Relaxed structures: TiAl2

In TiAl2, every Ti atom was replaced by Nb, Mo or Ta. Each began in the structure of TiAl2, and the atoms and the lattice relaxed within its symmetry.

TiAl2 (Pmmn), relaxed in optB88-vdW (VASP):
{"group": "Pmmn", "origin": 2, "cell": {"a": 3.133, "b": 3.783, "c": 8.444}, "sites": [["Al", "2a", 0.25, 0.25, 0.4135], ["Al", "2a", 0.25, 0.25, 0.7504], ["Ti", "2a", 0.25, 0.25, 0.0835]]}

TiAl2 (Pmmn), relaxed in optPBE-vdW (VASP):
{"group": "Pmmn", "origin": 2, "cell": {"a": 3.135, "b": 3.795, "c": 8.477}, "sites": [["Al", "2a", 0.25, 0.25, 0.4139], ["Al", "2a", 0.25, 0.25, 0.75], ["Ti", "2a", 0.25, 0.25, 0.0838]]}

TiAl2 (Pmmn), relaxed in r2SCAN+rVV10 (VASP):
{"group": "Pmmn", "origin": 2, "cell": {"a": 3.066, "b": 3.77, "c": 8.45}, "sites": [["Al", "2a", 0.25, 0.25, 0.4148], ["Al", "2a", 0.25, 0.25, 0.7495], ["Ti", "2a", 0.25, 0.25, 0.0843]]}

TiAl2 (Pmmn), relaxed in HSE06 (our DFT code):
{"group": "Pmmn", "origin": 2, "cell": {"a": 3.128, "b": 3.769, "c": 8.384}, "sites": [["Al", "2a", 0.25, 0.25, 0.4146], ["Al", "2a", 0.25, 0.25, 0.7509], ["Ti", "2a", 0.25, 0.25, 0.082]]}

TiAl2 (Pmmn), relaxed in HISS (our DFT code):
{"group": "Pmmn", "origin": 2, "cell": {"a": 3.109, "b": 3.77, "c": 8.354}, "sites": [["Al", "2a", 0.25, 0.25, 0.4145], ["Al", "2a", 0.25, 0.25, 0.751], ["Ti", "2a", 0.25, 0.25, 0.0823]]}

NbAl2 (Pmmn), relaxed in r2SCAN (our DFT code):
{"group": "Pmmn", "origin": 2, "cell": {"a": 3.43, "b": 3.491, "c": 8.464}, "sites": [["Al", "2a", 0.25, 0.25, 0.4156], ["Al", "2a", 0.25, 0.25, 0.7476], ["Nb", "2a", 0.25, 0.25, 0.0828]]}

NbAl2 (Pmmn), relaxed in PBEsol (our DFT code):
{"group": "Pmmn", "origin": 2, "cell": {"a": 3.419, "b": 3.478, "c": 8.441}, "sites": [["Al", "2a", 0.25, 0.25, 0.4149], ["Al", "2a", 0.25, 0.25, 0.7493], ["Nb", "2a", 0.25, 0.25, 0.0826]]}

NbAl2 (Pmmn), relaxed in optPBE-vdW (VASP):
{"group": "Pmmn", "origin": 2, "cell": {"a": 3.471, "b": 3.531, "c": 8.459}, "sites": [["Al", "2a", 0.25, 0.25, 0.4152], ["Al", "2a", 0.25, 0.25, 0.7476], ["Nb", "2a", 0.25, 0.25, 0.0831]]}

NbAl2 (Pmmn), relaxed in r2SCAN+rVV10 (VASP):
{"group": "Pmmn", "origin": 2, "cell": {"a": 3.428, "b": 3.496, "c": 8.452}, "sites": [["Al", "2a", 0.25, 0.25, 0.4158], ["Al", "2a", 0.25, 0.25, 0.7469], ["Nb", "2a", 0.25, 0.25, 0.0834]]}

NbAl2 (Pmmn), relaxed in HSE06 (our DFT code):
{"group": "Pmmn", "origin": 2, "cell": {"a": 3.443, "b": 3.511, "c": 8.405}, "sites": [["Al", "2a", 0.25, 0.25, 0.415], ["Al", "2a", 0.25, 0.25, 0.7489], ["Nb", "2a", 0.25, 0.25, 0.0823]]}

NbAl2 (Pmmn), relaxed in HISS (our DFT code):
{"group": "Pmmn", "origin": 2, "cell": {"a": 3.436, "b": 3.507, "c": 8.391}, "sites": [["Al", "2a", 0.25, 0.25, 0.4152], ["Al", "2a", 0.25, 0.25, 0.749], ["Nb", "2a", 0.25, 0.25, 0.0823]]}

MoAl2 (Pmmn), relaxed in r2SCAN (our DFT code):
{"group": "Pmmn", "origin": 2, "cell": {"a": 3.293, "b": 3.296, "c": 8.474}, "sites": [["Al", "2a", 0.25, 0.25, 0.2426], ["Al", "2a", 0.25, 0.25, 0.5842], ["Mo", "2a", 0.25, 0.25, 0.9121]]}

MoAl2 (started in Pmmn), relaxed in PBEsol (our DFT code):
{"group": "P4/nmm", "origin": 2, "cell": {"a": 3.287, "c": 8.465}, "sites": [["Al", "2c", 0.25, 0.25, 0.4155], ["Al", "2c", 0.25, 0.25, 0.7593], ["Mo", "2c", 0.25, 0.25, 0.0878]]}

MoAl2 (Pmmn), relaxed in optPBE-vdW (VASP):
{"group": "Pmmn", "origin": 2, "cell": {"a": 3.331, "b": 3.336, "c": 8.499}, "sites": [["Al", "2a", 0.25, 0.25, 0.2417], ["Al", "2a", 0.25, 0.25, 0.5837], ["Mo", "2a", 0.25, 0.25, 0.9114]]}

MoAl2 (Pmmn), relaxed in r2SCAN+rVV10 (VASP):
{"group": "Pmmn", "origin": 2, "cell": {"a": 3.288, "b": 3.289, "c": 8.46}, "sites": [["Al", "2a", 0.25, 0.25, 0.2431], ["Al", "2a", 0.25, 0.25, 0.5841], ["Mo", "2a", 0.25, 0.25, 0.912]]}

MoAl2 (Pmmn), relaxed in HSE06 (our DFT code):
{"group": "Pmmn", "origin": 2, "cell": {"a": 3.289, "b": 3.301, "c": 8.45}, "sites": [["Al", "2a", 0.25, 0.25, 0.4156], ["Al", "2a", 0.25, 0.25, 0.76], ["Mo", "2a", 0.25, 0.25, 0.0876]]}

MoAl2 (Pmmn), relaxed in HISS (our DFT code):
{"group": "Pmmn", "origin": 2, "cell": {"a": 3.28, "b": 3.291, "c": 8.426}, "sites": [["Al", "2a", 0.25, 0.25, 0.4156], ["Al", "2a", 0.25, 0.25, 0.7597], ["Mo", "2a", 0.25, 0.25, 0.0871]]}

TaAl2 (Pmmn), relaxed in r2SCAN (our DFT code):
{"group": "Pmmn", "origin": 2, "cell": {"a": 3.437, "b": 3.483, "c": 8.415}, "sites": [["Al", "2a", 0.25, 0.25, 0.4159], ["Al", "2a", 0.25, 0.25, 0.7481], ["Ta", "2a", 0.25, 0.25, 0.0825]]}

TaAl2 (Pmmn), relaxed in PBEsol (our DFT code):
{"group": "Pmmn", "origin": 2, "cell": {"a": 3.432, "b": 3.476, "c": 8.393}, "sites": [["Al", "2a", 0.25, 0.25, 0.4153], ["Al", "2a", 0.25, 0.25, 0.7491], ["Ta", "2a", 0.25, 0.25, 0.0821]]}

TaAl2 (Pmmn), relaxed in optB88-vdW (VASP):
{"group": "Pmmn", "origin": 2, "cell": {"a": 3.478, "b": 3.528, "c": 8.381}, "sites": [["Al", "2a", 0.25, 0.25, 0.4157], ["Al", "2a", 0.25, 0.25, 0.7474], ["Ta", "2a", 0.25, 0.25, 0.0823]]}

TaAl2 (Pmmn), relaxed in optPBE-vdW (VASP):
{"group": "Pmmn", "origin": 2, "cell": {"a": 3.485, "b": 3.532, "c": 8.413}, "sites": [["Al", "2a", 0.25, 0.25, 0.4158], ["Al", "2a", 0.25, 0.25, 0.7473], ["Ta", "2a", 0.25, 0.25, 0.0825]]}

TaAl2 (Pmmn), relaxed in r2SCAN+rVV10 (VASP):
{"group": "Pmmn", "origin": 2, "cell": {"a": 3.432, "b": 3.477, "c": 8.403}, "sites": [["Al", "2a", 0.25, 0.25, 0.416], ["Al", "2a", 0.25, 0.25, 0.7477], ["Ta", "2a", 0.25, 0.25, 0.0826]]}

TaAl2 (Pmmn), relaxed in HSE06 (our DFT code):
{"group": "Pmmn", "origin": 2, "cell": {"a": 3.459, "b": 3.505, "c": 8.369}, "sites": [["Al", "2a", 0.25, 0.25, 0.4154], ["Al", "2a", 0.25, 0.25, 0.7484], ["Ta", "2a", 0.25, 0.25, 0.0822]]}

TaAl2 (Pmmn), relaxed in HISS (our DFT code):
{"group": "Pmmn", "origin": 2, "cell": {"a": 3.448, "b": 3.498, "c": 8.354}, "sites": [["Al", "2a", 0.25, 0.25, 0.4156], ["Al", "2a", 0.25, 0.25, 0.7486], ["Ta", "2a", 0.25, 0.25, 0.0822]]}

MoAl2 (Pmmn), held on the lattice of TiAl2, relaxed in r2SCAN (our DFT code):
{"group": "Pmmn", "origin": 2, "cell": {"a": 3.075, "b": 3.775, "c": 8.466}, "sites": [["Al", "2a", 0.25, 0.25, 0.4143], ["Al", "2a", 0.25, 0.25, 0.7607], ["Mo", "2a", 0.25, 0.25, 0.0885]]}

MoAl2 (Pmmn), held on the lattice of TiAl2, relaxed in PBEsol (our DFT code):
{"group": "Pmmn", "origin": 2, "cell": {"a": 3.067, "b": 3.763, "c": 8.453}, "sites": [["Al", "2a", 0.25, 0.25, 0.4137], ["Al", "2a", 0.25, 0.25, 0.7628], ["Mo", "2a", 0.25, 0.25, 0.0882]]}

MoAl2 (Pmmn), held on the lattice of TiAl2, relaxed in optPBE-vdW (VASP):
{"group": "Pmmn", "origin": 2, "cell": {"a": 3.136, "b": 3.794, "c": 8.476}, "sites": [["Al", "2a", 0.25, 0.25, 0.4144], ["Al", "2a", 0.25, 0.25, 0.7617], ["Mo", "2a", 0.25, 0.25, 0.0888]]}

MoAl2 (Pmmn), held on the lattice of TiAl2, relaxed in r2SCAN+rVV10 (VASP):
{"group": "Pmmn", "origin": 2, "cell": {"a": 3.066, "b": 3.77, "c": 8.45}, "sites": [["Al", "2a", 0.25, 0.25, 0.4146], ["Al", "2a", 0.25, 0.25, 0.7601], ["Mo", "2a", 0.25, 0.25, 0.0886]]}

MoAl2 (Pmmn), held on the lattice of TiAl2, relaxed in HSE06 (our DFT code):
{"group": "Pmmn", "origin": 2, "cell": {"a": 3.126, "b": 3.772, "c": 8.384}, "sites": [["Al", "2a", 0.25, 0.25, 0.4136], ["Al", "2a", 0.25, 0.25, 0.7625], ["Mo", "2a", 0.25, 0.25, 0.0881]]}

MoAl2 (Pmmn), held on the lattice of TiAl2, relaxed in HISS (our DFT code):
{"group": "Pmmn", "origin": 2, "cell": {"a": 3.109, "b": 3.771, "c": 8.355}, "sites": [["Al", "2a", 0.25, 0.25, 0.4136], ["Al", "2a", 0.25, 0.25, 0.762], ["Mo", "2a", 0.25, 0.25, 0.0875]]}
